Relaxed structures: Ca2RhGeSn

Films of Ca2RhGeSn with (010) faces were cut to different thicknesses. Each has the bulk's composition, and bare surfaces. Indices refer to the conventional cell of the ordered crystal (C2/m). The in-plane lattice was held at the bulk's, and all atoms relaxed.

The (010) surface of Ca2RhGeSn (C2/m), 4.4 Å film, relaxed in r2SCAN:
20
Lattice="11.1722 0.0218 0 -5.2447 9.499 0 0 0 15.1927" pbc="T T F"
Ge 1.13 1.03 6.22
Ge 4.798 8.491 6.22
Ca 7.556 0.833 6.541
Sn -1.925 3.543 6.509
Sn 7.852 5.977 6.509
Ca -1.629 8.688 6.541
Ca 3.776 3.275 6.599
Ca 2.151 6.246 6.599
Rh 0.648 3.306 6.976
Rh 5.28 6.215 6.976
Rh 2.316 1.454 8.217
Rh 3.612 8.066 8.217
Ca -0.812 1.485 8.594
Ca 6.74 8.036 8.594
Sn 4.888 1.217 8.683
Ca 6.58 3.949 8.652
Ca -0.652 5.572 8.652
Sn 1.039 8.304 8.683
Ge 1.834 3.731 8.972
Ge 4.094 5.79 8.972

The (010) surface of Ca2RhGeSn (C2/m), 4.4 Å film, relaxed in PBEsol:
20
Lattice="11.05 0.0003 0 -5.2055 9.423 0 0 0 15.1927" pbc="T T F"
Ge 0.994 0.965 6.256
Ge 4.85 8.458 6.256
Sn -1.909 3.495 6.453
Sn 7.754 5.928 6.453
Ca 7.465 0.785 6.599
Ca 3.739 3.213 6.553
Ca 2.106 6.21 6.553
Ca -1.62 8.638 6.599
Rh 0.63 3.275 6.994
Rh 5.215 6.148 6.994
Rh 2.292 1.436 8.199
Rh 3.552 7.987 8.199
Ca -0.817 1.498 8.639
Ca 6.508 3.927 8.594
Ca -0.663 5.496 8.594
Ca 6.661 7.925 8.639
Sn 4.832 1.216 8.74
Sn 1.013 8.207 8.74
Ge 1.928 3.746 8.937
Ge 3.917 5.677 8.937

The (010) surface of Ca2RhGeSn (C2/m), 6.6 Å film, relaxed in r2SCAN:
30
Lattice="11.1722 0.0218 0 -5.2447 9.499 0 0 0 17.3855" pbc="T T F"
Sn -1.816 3.582 6.118
Sn 7.743 5.939 6.118
Ca 3.749 3.216 6.49
Ca 2.179 6.305 6.49
Ca 7.521 0.836 6.64
Ge 1.16 0.878 6.577
Ge 4.767 8.643 6.577
Ca -1.594 8.684 6.64
Rh 0.731 3.223 6.72
Rh 5.197 6.298 6.72
Rh 2.26 1.429 8.693
Sn 5.038 1.38 8.693
Ca -0.843 1.684 8.693
Ge 1.76 3.997 8.693
Ca 6.873 4.081 8.693
Ca -0.945 5.44 8.693
Ge 4.167 5.524 8.693
Ca 6.77 7.836 8.693
Sn 0.89 8.14 8.693
Rh 3.667 8.092 8.693
Ca 7.521 0.836 10.745
Rh 0.731 3.223 10.666
Rh 5.197 6.298 10.666
Ca -1.594 8.684 10.745
Ge 1.16 0.878 10.809
Ge 4.767 8.643 10.809
Ca 3.749 3.216 10.896
Ca 2.179 6.305 10.896
Sn -1.816 3.582 11.267
Sn 7.743 5.939 11.267

The (010) surface of Ca2RhGeSn (C2/m), 6.6 Å film, relaxed in PBEsol:
30
Lattice="11.05 0.0003 0 -5.2055 9.423 0 0 0 17.3855" pbc="T T F"
Sn -1.76 3.572 6.101
Sn 7.605 5.852 6.101
Ca 3.718 3.185 6.47
Ca 2.127 6.238 6.47
Ge 1.124 0.83 6.584
Ge 4.721 8.593 6.584
Ca 7.431 0.82 6.676
Rh 0.745 3.191 6.724
Rh 5.1 6.233 6.724
Ca -1.587 8.603 6.676
Rh 2.233 1.42 8.693
Sn 4.971 1.372 8.693
Ca -0.837 1.69 8.693
Ge 1.782 3.962 8.693
Ca 6.772 4.044 8.693
Ca -0.928 5.379 8.693
Ge 4.063 5.462 8.693
Ca 6.682 7.733 8.693
Rh 3.612 8.003 8.693
Sn 0.873 8.051 8.693
Ca 7.431 0.82 10.71
Rh 0.745 3.191 10.662
Rh 5.1 6.233 10.662
Ca -1.587 8.603 10.71
Ge 1.124 0.83 10.802
Ge 4.721 8.593 10.802
Ca 3.718 3.185 10.915
Ca 2.127 6.238 10.915
Sn -1.76 3.572 11.284
Sn 7.605 5.852 11.284

The (010) surface of Ca2RhGeSn (C2/m), 8.8 Å film, relaxed in r2SCAN:
40
Lattice="11.1722 0.0218 0 -5.2447 9.499 0 0 0 19.5782" pbc="T T F"
Sn -1.7 3.699 6.095
Sn 7.628 5.822 6.095
Ge 1.062 0.852 6.476
Ca 3.742 3.28 6.538
Ca 2.186 6.24 6.538
Ge 4.866 8.669 6.476
Ca 7.603 0.847 6.615
Ca -1.675 8.674 6.615
Rh 0.747 3.234 6.825
Rh 5.18 6.286 6.825
Rh 2.274 1.396 8.546
Sn 5.044 1.364 8.514
Rh 3.654 8.125 8.546
Sn 0.884 8.157 8.514
Ca -0.848 1.635 8.69
Ca 6.775 7.886 8.69
Ca 6.81 4.106 8.777
Ca -0.883 5.415 8.777
Ge 1.735 3.876 8.865
Ge 4.193 5.645 8.865
Ge 1.229 0.885 10.713
Ge 4.698 8.636 10.713
Ca 7.326 0.676 10.801
Ca -1.398 8.844 10.801
Ca 3.811 3.126 10.888
Ca 2.116 6.395 10.888
Rh 0.69 3.365 11.032
Rh 5.238 6.156 11.032
Sn 9.092 3.418 11.064
Sn -3.165 6.103 11.064
Rh 2.217 1.526 12.753
Rh 3.711 7.995 12.753
Ca -0.778 1.48 13.041
Ca 6.533 3.936 12.963
Ca -0.606 5.585 12.963
Ca 6.706 8.041 13.041
Ge 1.902 3.908 13.102
Ge 4.025 5.612 13.102
Sn 4.664 1.061 13.483
Sn 1.263 8.459 13.483

The (010) surface of Ca2RhGeSn (C2/m), 8.8 Å film, relaxed in PBEsol:
40
Lattice="11.05 0.0003 0 -5.2055 9.423 0 0 0 19.5782" pbc="T T F"
Sn -1.667 3.674 6.095
Sn 7.511 5.749 6.095
Ge 1.056 0.849 6.47
Ca 3.72 3.251 6.535
Ca 2.125 6.173 6.535
Ge 4.789 8.574 6.47
Ca 7.496 0.823 6.649
Ca -1.651 8.601 6.649
Rh 0.762 3.227 6.84
Rh 5.082 6.196 6.84
Sn 4.976 1.352 8.546
Sn 0.868 8.071 8.546
Rh 2.241 1.39 8.553
Rh 3.604 8.034 8.553
Ca -0.849 1.63 8.662
Ca 6.694 7.793 8.662
Ca 6.719 4.058 8.779
Ca -0.875 5.365 8.779
Ge 1.75 3.867 8.886
Ge 4.095 5.556 8.886
Ge 1.172 0.844 10.692
Ge 4.672 8.579 10.692
Ca 7.253 0.654 10.799
Ca -1.408 8.769 10.799
Ca 3.771 3.081 10.916
Ca 2.073 6.342 10.916
Rh 0.682 3.322 11.025
Sn 8.996 3.36 11.032
Sn -3.152 6.064 11.032
Rh 5.163 6.101 11.025
Rh 2.16 1.485 12.738
Rh 3.685 7.939 12.738
Ca 6.476 3.889 12.929
Ca -0.632 5.534 12.929
Ca -0.797 1.461 13.043
Ca 6.642 7.962 13.043
Ge 1.867 3.863 13.109
Ge 3.978 5.561 13.109
Sn 4.589 1.037 13.484
Sn 1.256 8.386 13.484
